Relaxed structures: Li2O

In Li2O, every Li atom was replaced by Na, K or Cs. Each began in the structure of Li2O, and the atoms and the lattice relaxed within its symmetry.

Li2O (P42/mnm), relaxed in N12 (VASP):
{"group": "P4_2/mnm", "cell": {"a": 4.275, "c": 3.051}, "sites": [["Li", "4f", 0.1887, 0.8113, 0.5], ["O", "2a", 0, 0, 0]]}

Li2O (P42/mnm), relaxed in LDA (ABINIT):
{"group": "P4_2/mnm", "cell": {"a": 4.202, "c": 3.009}, "sites": [["Li", "4f", 0.188, 0.812, 0.5], ["O", "2a", 0, 0, 0]]}

Li2O (P42/mnm), relaxed in PBEsol+D3(BJ) (SIESTA):
{"group": "P4_2/mnm", "cell": {"a": 4.236, "c": 3.039}, "sites": [["Li", "4f", 0.1889, 0.8111, 0.5], ["O", "2a", 0, 0, 0]]}

Na2O (P42/mnm), relaxed in N12 (VASP):
{"group": "P4_2/mnm", "cell": {"a": 5.204, "c": 3.622}, "sites": [["Na", "4f", 0.1908, 0.8092, 0.5], ["O", "2a", 0, 0, 0]]}

Na2O (P42/mnm), relaxed in LDA (ABINIT):
{"group": "P4_2/mnm", "cell": {"a": 5.11, "c": 3.565}, "sites": [["Na", "4f", 0.1907, 0.8093, 0.5], ["O", "2a", 0, 0, 0]]}

Na2O (P42/mnm), relaxed in PBEsol+D3(BJ) (SIESTA):
{"group": "P4_2/mnm", "cell": {"a": 5.15, "c": 3.605}, "sites": [["Na", "4f", 0.191, 0.809, 0.5], ["O", "2a", 0, 0, 0]]}

K2O (P42/mnm), relaxed in N12 (VASP):
{"group": "P4_2/mnm", "cell": {"a": 6.08, "c": 4.151}, "sites": [["K", "4f", 0.1887, 0.8113, 0.5], ["O", "2a", 0, 0, 0]]}

K2O (P42/mnm), relaxed in LDA (ABINIT):
{"group": "P4_2/mnm", "cell": {"a": 5.879, "c": 4.093}, "sites": [["K", "4f", 0.1884, 0.8116, 0.5], ["O", "2a", 0, 0, 0]]}

K2O (P42/mnm), relaxed in PBEsol+D3(BJ) (SIESTA):
{"group": "P4_2/mnm", "cell": {"a": 5.899, "c": 4.125}, "sites": [["K", "4f", 0.1893, 0.8107, 0.5], ["O", "2a", 0, 0, 0]]}

Cs2O (P42/mnm), unstable to distortion according to a learned potential, relaxed in PBEsol (VASP):
{"group": "P4_2/mnm", "cell": {"a": 6.957, "c": 4.285}, "sites": [["Cs", "4f", 0.1844, 0.8156, 0.5], ["O", "2a", 0, 0, 0]]}

Cs2O (P42/mnm), unstable to distortion according to a learned potential, relaxed in N12 (VASP):
{"group": "P4_2/mnm", "cell": {"a": 7.241, "c": 4.233}, "sites": [["Cs", "4f", 0.1787, 0.8213, 0.5], ["O", "2a", 0, 0, 0]]}

Cs2O (P42/mnm), unstable to distortion according to a learned potential, relaxed in LDA (ABINIT):
{"group": "P4_2/mnm", "cell": {"a": 6.683, "c": 4.233}, "sites": [["Cs", "4f", 0.1874, 0.8126, 0.5], ["O", "2a", 0, 0, 0]]}

Cs2O (P42/mnm), unstable to distortion according to a learned potential, relaxed in r2SCAN (VASP):
{"group": "P4_2/mnm", "cell": {"a": 6.977, "c": 4.383}, "sites": [["Cs", "4f", 0.1864, 0.8136, 0.5], ["O", "2a", 0, 0, 0]]}

Cs2O (P42/mnm), unstable to distortion according to a learned potential, relaxed in PBEsol+D3(BJ) (SIESTA):
{"group": "P4_2/mnm", "cell": {"a": 6.605, "c": 4.316}, "sites": [["Cs", "4f", 0.1899, 0.8101, 0.5], ["O", "2a", 0, 0, 0]]}
